Crystal record: Co2Cu7Sn3 (Imm2)

This crystal was modelled from Ni2Cu7Sn3 (Imm2; itself made from Cu3Sn by substitution) by replacing Ni by Co.

The DFT code relaxed the cell in r2SCAN, with the DFT code's soft PAW datasets, plane waves to 500 eV, Gaussian smearing of 0.1 eV. That geometry also served for the hybrid HISS. A copy was also relaxed with PBEsol.

Computing times, on virtual CPUs of a shared AMD EPYC server
Method | k-points | One run
r2SCAN | 8×8×8 | 4.8 min on 8 CPUs
PBEsol | 8×8×8 | 4.8 min on 2 CPUs
HISS | 8×8×8 | 6.6 min on 16 CPUs
PBEsol+DMFT (w2dynamics) | 10×10×10 | not given
One run is the wall time to compute the 12-atom cell from scratch, at fixed geometry with those k-points, plus any analysis of its bands, orbitals and charges, which differs between methods. DMFT's k-points and times are for primitive cells, which can have fewer atoms, and one run covers its bands and all the iterations of its loop.

r2SCAN tends to overstate a metal's moments. HISS tends to make a metal's bands too wide and its moments too large, so a GGA is often nearer to measurement. HISS is a doubly range-separated hybrid on PBE, with exact exchange only at middle range. The density of states is a broadened average over interpolated bands, and can be 20% or more from the value at the Fermi level itself. The spins were started parallel, and another order may lie lower.

The crystal is orthorhombic, Imm2 (No. 44), with a = 3.928 Å, b = 11.744 Å, c = 7.128 Å. Its sites are Co 4d (0, 0.1672, 0.748); Cu 2a (0, 0, 0.506), 2b (0, 1/2, 0.245), 2b (1/2, 0, 0.253), 4d (0, 0.3340, 0.497), 4d (0, 0.1605, 0.253); Sn 2a (0, 0, 0.989), 4d (0, 0.3284, 0.006).

Property | Method and value
Formation energy (eV/atom) | r2SCAN gives 0.127, PBEsol gives 0.039
Spin moment per atom (μB) | r2SCAN gives 0.20, HISS gives 0.32, PBEsol gives 0.05
Volume per atom (Å³) | r2SCAN gives 13.70, PBEsol gives 13.34
Density of states within 0.4 eV of E_F (states/eV per atom) | r2SCAN gives 0.48, HISS gives 0.19, PBEsol gives 0.57

It has no band gap in r2SCAN. It has none in HISS either. The hybrid HSE06 in a DFT program has no result, as it relaxes the crystal to another structure. Dynamical mean-field theory (PBEsol+DMFT in w2dynamics; U = 7.3 eV and J = 0.88 eV on Co d) describes the paramagnet at 600 K. Such results depend on U and J. The paramagnet is a Fermi liquid. It has a mass enhancement of 1.5 and no large unscreened d moment.

At 0 K, the machine-learned potential MACE-MPA-0 finds no imaginary vibration in a supercell of 24 atoms. In r2SCAN it is unstable against its elements.